Relaxed structures: Mg3ZnO4

One point defect at a time was put into Mg3ZnO4: O vacancy (next to 6 Mg); Mg vacancy (site 1 of 2); O interstitial. The perfect cell has 32 atoms. Its lattice was held, and the atoms relaxed.

A neutral O vacancy (next to 6 Mg) in Mg3ZnO4 (R-3m), 32-atom cell, relaxed in PBE (VASP):
{"group": "R3m", "cell": {"a": 6.044, "c": 29.548}, "sites": [["Mg", "3a", 0, 0, 0.2494], ["Mg", "3a", 0, 0, 0.5001], ["Mg", "3a", 0, 0, 0.7505], ["Mg", "9b", 0.0019, 0.5009, 0.25], ["Mg", "9b", 0.1668, 0.3335, 0.0836], ["Mg", "9b", 0.1676, 0.3352, 0.833], ["O", "3a", 0, 0, 0.1251], ["O", "3a", 0, 0, 0.3769], ["O", "3a", 0, 0, 0.6234], ["O", "9b", 0, 0.5, 0.8747], ["O", "9b", 0, 0.5, 0.3768], ["O", "9b", 0.0006, 0.5003, 0.125], ["O", "9b", 0.1669, 0.3338, 0.9568], ["Zn", "3a", 0, 0, 0.9999], ["Zn", "9b", 0.0004, 0.5002, 0.0002]]}

A neutral Mg vacancy (site 1 of 2) in Mg3ZnO4 (R-3m), 32-atom cell, spin-polarized, relaxed in PBE (VASP):
{"group": "R3m", "cell": {"a": 6.044, "c": 29.548}, "sites": [["Mg", "3a", 0, 0, 0.2488], ["Mg", "3a", 0, 0, 0.5024], ["Mg", "9b", 0.0005, 0.5003, 0.2492], ["Mg", "9b", 0.0057, 0.5029, 0.4982], ["Mg", "9b", 0.1679, 0.3358, 0.0847], ["O", "3a", 0, 0, 0.1249], ["O", "3a", 0, 0, 0.3764], ["O", "3a", 0, 0, 0.6242], ["O", "3a", 0, 0, 0.8745], ["O", "9b", 0.0012, 0.5006, 0.8757], ["O", "9b", 0.0017, 0.5008, 0.6234], ["O", "9b", 0.0169, 0.5084, 0.1271], ["O", "9b", 0.1784, 0.3567, 0.7065], ["Zn", "3a", 0, 0, 0.9977], ["Zn", "9b", 0.1695, 0.339, 0.3354]]}

A neutral O interstitial in Mg3ZnO4 (R-3m), 32-atom cell, relaxed in PBE (VASP):
{"group": "R3m", "cell": {"a": 6.044, "c": 29.548}, "sites": [["Mg", "3a", 0, 0, 0.2483], ["Mg", "3a", 0, 0, 0.4989], ["Mg", "3a", 0, 0, 0.7505], ["Mg", "9b", 0.0038, 0.5019, 0.5001], ["Mg", "9b", 0.0156, 0.5078, 0.7527], ["Mg", "9b", 0.1695, 0.339, 0.5797], ["O", "3a", 0, 0, 0.1255], ["O", "3a", 0, 0, 0.349], ["O", "3a", 0, 0, 0.3975], ["O", "3a", 0, 0, 0.6196], ["O", "3a", 0, 0, 0.873], ["O", "9b", 0, 0.5, 0.8733], ["O", "9b", 0, 0.5, 0.3759], ["O", "9b", 0.0092, 0.5046, 0.619], ["O", "9b", 0.1702, 0.3404, 0.4599], ["Zn", "3a", 0, 0, 0.9973], ["Zn", "9b", 0.1782, 0.3564, 0.3284]]}
